Relaxed structures: CoPtNi3Al3

In CoPtNi3Al3, every Ni atom was replaced by Cu or Rh. Each began in the structure of CoPtNi3Al3, and the atoms and the lattice relaxed within its symmetry.

CoPtNi3Al3 (P4mm), relaxed in r2SCAN (our DFT code):
{"group": "P4mm", "cell": {"a": 2.836, "c": 11.799}, "sites": [["Al", "1b", 0.5, 0.5, 0.3797], ["Al", "1b", 0.5, 0.5, 0.6269], ["Al", "1b", 0.5, 0.5, 0.8684], ["Co", "1a", 0, 0, 0.7452], ["Ni", "1a", 0, 0, 0.2677], ["Ni", "1a", 0, 0, 0.5053], ["Ni", "1a", 0, 0, 0.9816], ["Pt", "1b", 0.5, 0.5, 0.1251]]}

CoPtNi3Al3 (P4mm), relaxed in PBEsol (our DFT code):
{"group": "P4mm", "cell": {"a": 2.83, "c": 11.798}, "sites": [["Al", "1b", 0.5, 0.5, 0.3792], ["Al", "1b", 0.5, 0.5, 0.6272], ["Al", "1b", 0.5, 0.5, 0.8688], ["Co", "1a", 0, 0, 0.7457], ["Ni", "1a", 0, 0, 0.2666], ["Ni", "1a", 0, 0, 0.5049], ["Ni", "1a", 0, 0, 0.9826], ["Pt", "1b", 0.5, 0.5, 0.125]]}

CoPtNi3Al3 (P4mm), relaxed in LDA (VASP):
{"group": "P4mm", "cell": {"a": 2.816, "c": 11.628}, "sites": [["Al", "1b", 0.5, 0.5, 0.3791], ["Al", "1b", 0.5, 0.5, 0.627], ["Al", "1b", 0.5, 0.5, 0.869], ["Co", "1a", 0, 0, 0.7454], ["Ni", "1a", 0, 0, 0.2674], ["Ni", "1a", 0, 0, 0.5048], ["Ni", "1a", 0, 0, 0.9821], ["Pt", "1b", 0.5, 0.5, 0.1251]]}

CoPtNi3Al3 (P4mm), relaxed in MS-PBEl (VASP):
{"group": "P4mm", "cell": {"a": 2.86, "c": 11.634}, "sites": [["Al", "1b", 0.5, 0.5, 0.3771], ["Al", "1b", 0.5, 0.5, 0.6263], ["Al", "1b", 0.5, 0.5, 0.8716], ["Co", "1a", 0, 0, 0.7461], ["Ni", "1a", 0, 0, 0.2654], ["Ni", "1a", 0, 0, 0.5038], ["Ni", "1a", 0, 0, 0.9844], ["Pt", "1b", 0.5, 0.5, 0.1253]]}

CoPtNi3Al3 (P4mm), relaxed in HSE06 (our DFT code):
{"group": "P4mm", "cell": {"a": 2.853, "c": 11.603}, "sites": [["Al", "1b", 0.5, 0.5, 0.3773], ["Al", "1b", 0.5, 0.5, 0.6266], ["Al", "1b", 0.5, 0.5, 0.8708], ["Co", "1a", 0, 0, 0.7445], ["Ni", "1a", 0, 0, 0.2697], ["Ni", "1a", 0, 0, 0.5053], ["Ni", "1a", 0, 0, 0.9802], ["Pt", "1b", 0.5, 0.5, 0.1256]]}

CoPtCu3Al3 (P4mm), spin-polarized, relaxed in PBEsol (our DFT code):
{"group": "P4mm", "cell": {"a": 2.948, "c": 11.483}, "sites": [["Al", "1b", 0.5, 0.5, 0.3758], ["Al", "1b", 0.5, 0.5, 0.6343], ["Al", "1b", 0.5, 0.5, 0.868], ["Co", "1a", 0, 0, 0.7491], ["Cu", "1a", 0, 0, 0.2592], ["Cu", "1a", 0, 0, 0.5043], ["Cu", "1a", 0, 0, 0.9863], ["Pt", "1b", 0.5, 0.5, 0.1229]]}

CoPtRh3Al3 (P4mm), relaxed in PBEsol (our DFT code):
{"group": "P4mm", "cell": {"a": 2.868, "c": 12.638}, "sites": [["Al", "1b", 0.5, 0.5, 0.3885], ["Al", "1b", 0.5, 0.5, 0.6342], ["Al", "1b", 0.5, 0.5, 0.8552], ["Co", "1a", 0, 0, 0.7423], ["Pt", "1b", 0.5, 0.5, 0.1221], ["Rh", "1a", 0, 0, 0.2737], ["Rh", "1a", 0, 0, 0.5133], ["Rh", "1a", 0, 0, 0.9707]]}

CoPtRh3Al3 (P4mm), relaxed in LDA (VASP):
{"group": "P4mm", "cell": {"a": 2.848, "c": 12.563}, "sites": [["Al", "1b", 0.5, 0.5, 0.3888], ["Al", "1b", 0.5, 0.5, 0.6347], ["Al", "1b", 0.5, 0.5, 0.8546], ["Co", "1a", 0, 0, 0.7423], ["Pt", "1b", 0.5, 0.5, 0.1219], ["Rh", "1a", 0, 0, 0.2737], ["Rh", "1a", 0, 0, 0.5136], ["Rh", "1a", 0, 0, 0.9705]]}

CoPtRh3Al3 (P4mm), relaxed in MS-PBEl (VASP):
{"group": "P4mm", "cell": {"a": 2.881, "c": 12.636}, "sites": [["Al", "1b", 0.5, 0.5, 0.3883], ["Al", "1b", 0.5, 0.5, 0.6334], ["Al", "1b", 0.5, 0.5, 0.8561], ["Co", "1a", 0, 0, 0.7426], ["Pt", "1b", 0.5, 0.5, 0.1221], ["Rh", "1a", 0, 0, 0.2735], ["Rh", "1a", 0, 0, 0.5133], ["Rh", "1a", 0, 0, 0.9707]]}

CoPtRh3Al3 (P4mm), relaxed in HSE06 (our DFT code):
{"group": "P4mm", "cell": {"a": 2.868, "c": 12.626}, "sites": [["Al", "1b", 0.5, 0.5, 0.3887], ["Al", "1b", 0.5, 0.5, 0.6336], ["Al", "1b", 0.5, 0.5, 0.8555], ["Co", "1a", 0, 0, 0.7413], ["Pt", "1b", 0.5, 0.5, 0.1221], ["Rh", "1a", 0, 0, 0.2777], ["Rh", "1a", 0, 0, 0.5146], ["Rh", "1a", 0, 0, 0.9665]]}

CoPtCu3Al3 (P4mm), held on the lattice of CoPtNi3Al3, spin-polarized, relaxed in r2SCAN (our DFT code):
{"group": "P4mm", "cell": {"a": 2.836, "c": 11.801}, "sites": [["Al", "1b", 0.5, 0.5, 0.3802], ["Al", "1b", 0.5, 0.5, 0.6352], ["Al", "1b", 0.5, 0.5, 0.8633], ["Co", "1a", 0, 0, 0.7485], ["Cu", "1a", 0, 0, 0.2609], ["Cu", "1a", 0, 0, 0.5066], ["Cu", "1a", 0, 0, 0.9833], ["Pt", "1b", 0.5, 0.5, 0.1219]]}

CoPtCu3Al3 (P4mm), held on the lattice of CoPtNi3Al3, spin-polarized, relaxed in PBEsol (our DFT code):
{"group": "P4mm", "cell": {"a": 2.83, "c": 11.798}, "sites": [["Al", "1b", 0.5, 0.5, 0.3799], ["Al", "1b", 0.5, 0.5, 0.6345], ["Al", "1b", 0.5, 0.5, 0.8643], ["Co", "1a", 0, 0, 0.749], ["Cu", "1a", 0, 0, 0.2607], ["Cu", "1a", 0, 0, 0.5059], ["Cu", "1a", 0, 0, 0.9841], ["Pt", "1b", 0.5, 0.5, 0.1217]]}
